Relaxed structures: Hf5Fe2Au

One point defect at a time was put into Hf5Fe2Au: Fe vacancy; Fe-on-Au antisite. The perfect cell has 32 atoms. Its lattice was held, and the atoms relaxed.

Hf5Fe2Au (I4/mcm), relaxed in r2SCAN:
{"group": "I4/mcm", "cell": {"a": 7.205, "c": 11.285}, "sites": [["Au", "4a", 0, 0, 0.25], ["Fe", "8h", 0.1365, 0.3635, 0], ["Hf", "4c", 0, 0, 0], ["Hf", "16l", 0.1537, 0.3463, 0.3618]]}

Hf5Fe2Au (I4/mcm), relaxed in PBEsol:
{"group": "I4/mcm", "cell": {"a": 7.103, "c": 11.347}, "sites": [["Au", "4a", 0, 0, 0.25], ["Fe", "8h", 0.1363, 0.3637, 0], ["Hf", "4c", 0, 0, 0], ["Hf", "16l", 0.1548, 0.3452, 0.3612]]}

A neutral Fe vacancy in Hf5Fe2Au (I4/mcm), 32-atom cell, relaxed in r2SCAN:
{"group": "Amm2", "cell": {"a": 11.285, "b": 10.189, "c": 10.189}, "sites": [["Au", "8f", 0.2523, 0.2431, 0.7462], ["Fe", "2a", 0, 0, 0.1381], ["Fe", "2a", 0, 0, 0.8646], ["Fe", "2b", 0.5, 0, 0.3662], ["Fe", "4d", 0, 0.1373, 0.5022], ["Fe", "4e", 0.5, 0.1381, 0.995], ["Hf", "4c", 0.1378, 0, 0.6539], ["Hf", "4c", 0.1397, 0, 0.3474], ["Hf", "4c", 0.3583, 0, 0.8567], ["Hf", "4c", 0.363, 0, 0.159], ["Hf", "4d", 0, 0.2491, 0.7544], ["Hf", "4e", 0.5, 0.2475, 0.7474], ["Hf", "8f", 0.1389, 0.153, 0.0052], ["Hf", "8f", 0.3611, 0.1578, 0.4894]]}

A neutral Fe vacancy in Hf5Fe2Au (I4/mcm), 32-atom cell, relaxed in PBEsol:
{"group": "Amm2", "cell": {"a": 11.347, "b": 10.045, "c": 10.045}, "sites": [["Au", "8f", 0.2523, 0.2436, 0.7462], ["Fe", "2a", 0, 0, 0.1379], ["Fe", "2a", 0, 0, 0.8641], ["Fe", "2b", 0.5, 0, 0.3668], ["Fe", "4d", 0, 0.1368, 0.5019], ["Fe", "4e", 0.5, 0.1378, 0.996], ["Hf", "4c", 0.1391, 0, 0.6551], ["Hf", "4c", 0.1405, 0, 0.3463], ["Hf", "4c", 0.3578, 0, 0.8567], ["Hf", "4c", 0.3625, 0, 0.1614], ["Hf", "4d", 0, 0.2493, 0.7538], ["Hf", "4e", 0.5, 0.2454, 0.746], ["Hf", "8f", 0.1396, 0.1541, 0.0049], ["Hf", "8f", 0.3608, 0.1582, 0.4889]]}

A neutral Fe-on-Au antisite in Hf5Fe2Au (I4/mcm), 32-atom cell, relaxed in r2SCAN:
{"group": "P422", "cell": {"a": 7.205, "c": 11.285}, "sites": [["Au", "1b", 0, 0, 0.5], ["Au", "1c", 0.5, 0.5, 0], ["Au", "1d", 0.5, 0.5, 0.5], ["Fe", "1a", 0, 0, 0], ["Fe", "8p", 0.1384, 0.3663, 0.7519], ["Hf", "2g", 0, 0, 0.241], ["Hf", "2h", 0.5, 0.5, 0.2472], ["Hf", "8p", 0.1472, 0.3363, 0.107], ["Hf", "8p", 0.1529, 0.344, 0.386]]}

A neutral Fe-on-Au antisite in Hf5Fe2Au (I4/mcm), 32-atom cell, relaxed in PBEsol:
{"group": "P422", "cell": {"a": 7.103, "c": 11.347}, "sites": [["Au", "1b", 0, 0, 0.5], ["Au", "1c", 0.5, 0.5, 0], ["Au", "1d", 0.5, 0.5, 0.5], ["Fe", "1a", 0, 0, 0], ["Fe", "8p", 0.1381, 0.3666, 0.752], ["Hf", "2g", 0, 0, 0.2427], ["Hf", "2h", 0.5, 0.5, 0.2471], ["Hf", "8p", 0.1476, 0.3342, 0.1067], ["Hf", "8p", 0.1537, 0.3425, 0.3867]]}
